Relaxed structures: V2Fe3Al

The outermost plane of Fe on both faces of a (101) film of V2Fe3Al was replaced by Co, Ni or Cu. The film has 24 atoms in its cell. They relaxed, at the in-plane lattice that an earlier step gave it.

A (101) film of V2Fe3Al, about 11 Å thick ({310} on the underlying cubic axes), spin-polarized, relaxed in PBEsol:
24
Lattice="8.9368 0 0 0 2.8338 0 0 0 22.8444" pbc="T T F"
V 1.206 0 6.576
Fe 6.146 1.417 6.605
Al 4.083 0 7.261
Fe 8.687 1.417 7.384
V 6.696 0 8.222
Fe 2.224 1.417 8.23
V 0.461 0 9.21
Fe 4.994 1.417 9.217
Al 3.129 0 10.058
Fe 7.6 1.417 10.097
V 5.779 0 10.944
Fe 1.272 1.417 10.951
V 8.501 0 11.901
Fe 4.071 1.417 11.893
Fe 6.68 1.417 12.747
Al 2.214 0 12.786
V 4.882 0 13.634
Fe 0.349 1.417 13.627
V 7.584 0 14.622
Fe 3.119 1.417 14.615
Fe 5.593 1.417 15.46
Al 1.26 0 15.583
Fe 8.133 1.417 16.24
V 4.137 0 16.269

A (101) film of V2Fe3Al, about 11 Å thick ({310} on the underlying cubic axes), with Co for the outermost Fe, spin-polarized, relaxed in PBEsol:
24
Lattice="8.9368 0 0 0 2.8338 0 0 0 22.6924" pbc="T T F"
V 1.169 0 6.498
Co 6.026 1.417 6.605
Al 4.055 0 7.163
Fe 8.675 1.417 7.359
V 6.704 0 8.139
Fe 2.207 1.417 8.156
Fe 5.001 1.417 9.133
V 0.471 0 9.154
Al 3.132 0 9.973
Fe 7.595 1.417 10.016
V 5.778 0 10.857
Fe 1.273 1.417 10.89
V 8.502 0 11.836
Fe 4.07 1.417 11.803
Al 2.211 0 12.72
Fe 6.685 1.417 12.677
V 4.872 0 13.538
Fe 0.342 1.417 13.559
Fe 3.136 1.417 14.536
V 7.576 0 14.553
Fe 5.605 1.417 15.333
Al 1.288 0 15.53
Co 8.253 1.417 16.087
V 4.174 0 16.195

A (101) film of V2Fe3Al, about 11 Å thick ({310} on the underlying cubic axes), with Co for the outermost Fe, spin-polarized, relaxed in r2SCAN (doubtful):
24
Lattice="8.9368 0 0 0 2.8338 0 0 0 22.6924" pbc="T T F"
V 1.376 0 6.269
Co 5.994 1.417 6.411
Fe 8.504 1.417 7.122
Al 4.08 0 7.23
V 6.658 0 8.143
Fe 2.198 1.417 8.121
V 0.485 0 9.036
Fe 4.993 1.417 9.139
Al 3.127 0 9.991
Fe 7.593 1.417 9.987
Fe 1.261 1.417 10.843
V 5.764 0 10.896
V 8.515 0 11.796
Fe 4.082 1.417 11.849
Al 2.216 0 12.701
Fe 6.686 1.417 12.705
Fe 0.35 1.417 13.553
V 4.858 0 13.656
V 7.622 0 14.549
Fe 3.145 1.417 14.571
Al 1.263 0 15.462
Fe 5.775 1.417 15.57
Co 8.285 1.417 16.281
V 3.967 0 16.424

A (101) film of V2Fe3Al, about 11 Å thick ({310} on the underlying cubic axes), with Ni for the outermost Fe, spin-polarized, relaxed in PBEsol (doubtful):
24
Lattice="8.9368 0 0 0 2.8338 0 0 0 22.6924" pbc="T T F"
V 1.226 0 6.471
Ni 5.966 1.417 6.477
Al 4.06 0 7.157
Fe 8.617 1.417 7.422
V 6.711 0 8.131
Fe 2.214 1.417 8.144
V 0.479 0 9.133
Fe 5.022 1.417 9.131
Al 3.137 0 9.974
Fe 7.587 1.417 10.015
V 5.775 0 10.866
Fe 1.271 1.417 10.883
V 8.504 0 11.826
Fe 4.072 1.417 11.81
Al 2.205 0 12.718
Fe 6.692 1.417 12.677
V 4.864 0 13.559
Fe 0.321 1.417 13.561
Fe 3.129 1.417 14.548
V 7.568 0 14.561
Fe 5.663 1.417 15.271
Al 1.283 0 15.535
V 4.117 0 16.222
Ni 8.314 1.417 16.216

A (101) film of V2Fe3Al, about 11 Å thick ({310} on the underlying cubic axes), with Ni for the outermost Fe, spin-polarized, relaxed in r2SCAN (doubtful):
24
Lattice="8.9368 0 0 0 2.8338 0 0 0 22.6924" pbc="T T F"
V 1.393 0 6.261
Ni 5.963 1.417 6.394
Fe 8.489 1.417 7.063
Al 4.099 0 7.157
V 6.683 0 8.133
Fe 2.22 1.417 8.106
V 0.501 0 9.009
Fe 4.982 1.417 9.122
Al 3.125 0 10.004
Fe 7.599 1.417 9.965
Fe 1.252 1.417 10.824
V 5.763 0 10.89
V 8.516 0 11.802
Fe 4.091 1.417 11.868
Al 2.218 0 12.688
Fe 6.68 1.417 12.728
Fe 0.361 1.417 13.571
V 4.842 0 13.683
V 7.596 0 14.559
Fe 3.123 1.417 14.587
Al 1.244 0 15.535
Fe 5.791 1.417 15.629
Ni 8.317 1.417 16.299
V 3.95 0 16.431

A (101) film of V2Fe3Al, about 11 Å thick ({310} on the underlying cubic axes), with Cu for the outermost Fe, spin-polarized, relaxed in PBEsol:
24
Lattice="8.9368 0 0 0 2.8338 0 0 0 22.6924" pbc="T T F"
Cu 5.971 1.417 6.262
V 1.239 0 6.471
Al 4.078 0 7.191
Fe 8.577 1.417 7.438
V 6.718 0 8.125
Fe 2.222 1.417 8.144
V 0.484 0 9.116
Fe 5.027 1.417 9.144
Al 3.141 0 9.982
Fe 7.572 1.417 10.018
V 5.774 0 10.882
Fe 1.269 1.417 10.87
V 8.506 0 11.81
Fe 4.074 1.417 11.822
Al 2.202 0 12.711
Fe 6.708 1.417 12.674
Fe 0.316 1.417 13.549
V 4.858 0 13.576
Fe 3.121 1.417 14.549
V 7.561 0 14.568
Fe 5.703 1.417 15.255
Al 1.264 0 15.502
V 4.104 0 16.222
Cu 8.309 1.417 16.43
